Relaxed structures: Ba2ZrTiO6

Biaxial strain was applied to Ba2ZrTiO6 in the (001) plane. Positive strain is tensile. The atoms and the rest of the lattice relaxed, so that the only stress is the imposed one.

Ba2ZrTiO6 (P4mm), relaxed in PBEsol (VASP):
{"group": "P4mm", "cell": {"a": 5.734, "c": 4.167}, "sites": [["Ba", "2c", 0, 0.5, 0.4156], ["O", "1a", 0, 0, 0.4541], ["O", "1b", 0.5, 0.5, 0.4304], ["O", "4d", 0.2419, 0.2419, 0.9374], ["Ti", "1a", 0, 0, 0.8889], ["Zr", "1b", 0.5, 0.5, 0.926]]}

Ba2ZrTiO6 (P4mm), -3% biaxial strain in the (001) plane, relaxed in PBEsol (VASP):
{"group": "P4mm", "cell": {"a": 5.562, "c": 4.295}, "sites": [["Ba", "2c", 0, 0.5, 0.4054], ["O", "1a", 0, 0, 0.4606], ["O", "1b", 0.5, 0.5, 0.4323], ["O", "4d", 0.2413, 0.2413, 0.9454], ["Ti", "1a", 0, 0, 0.8806], ["Zr", "1b", 0.5, 0.5, 0.9143]]}

Ba2ZrTiO6 (P4mm), -1.5% biaxial strain in the (001) plane, relaxed in PBEsol (VASP):
{"group": "P4mm", "cell": {"a": 5.648, "c": 4.22}, "sites": [["Ba", "2c", 0, 0.5, 0.4123], ["O", "1a", 0, 0, 0.4563], ["O", "1b", 0.5, 0.5, 0.4308], ["O", "4d", 0.2416, 0.2416, 0.9401], ["Ti", "1a", 0, 0, 0.8851], ["Zr", "1b", 0.5, 0.5, 0.9228]]}

Ba2ZrTiO6 (P4mm), +1.5% biaxial strain in the (001) plane, relaxed in PBEsol (VASP):
{"group": "P4mm", "cell": {"a": 5.82, "c": 4.122}, "sites": [["Ba", "2c", 0, 0.5, 0.4173], ["O", "1a", 0, 0, 0.4527], ["O", "1b", 0.5, 0.5, 0.4302], ["O", "4d", 0.2422, 0.2422, 0.9358], ["Ti", "1a", 0, 0, 0.892], ["Zr", "1b", 0.5, 0.5, 0.9273]]}

Ba2ZrTiO6 (P4mm), +3% biaxial strain in the (001) plane, relaxed in PBEsol (VASP):
{"group": "P4mm", "cell": {"a": 5.906, "c": 4.084}, "sites": [["Ba", "2c", 0, 0.5, 0.4184], ["O", "1a", 0, 0, 0.4516], ["O", "1b", 0.5, 0.5, 0.43], ["O", "4d", 0.2425, 0.2425, 0.9348], ["Ti", "1a", 0, 0, 0.8945], ["Zr", "1b", 0.5, 0.5, 0.9281]]}

Ba2ZrTiO6 (P4mm), +3% biaxial strain in the (001) plane, other dimensions held, relaxed in PBEsol (VASP):
{"group": "P4mm", "cell": {"a": 5.906, "c": 4.167}, "sites": [["Ba", "2c", 0, 0.5, 0.4144], ["O", "1a", 0, 0, 0.4588], ["O", "1b", 0.5, 0.5, 0.4305], ["O", "4d", 0.2425, 0.2425, 0.9363], ["Ti", "1a", 0, 0, 0.8898], ["Zr", "1b", 0.5, 0.5, 0.9268]]}
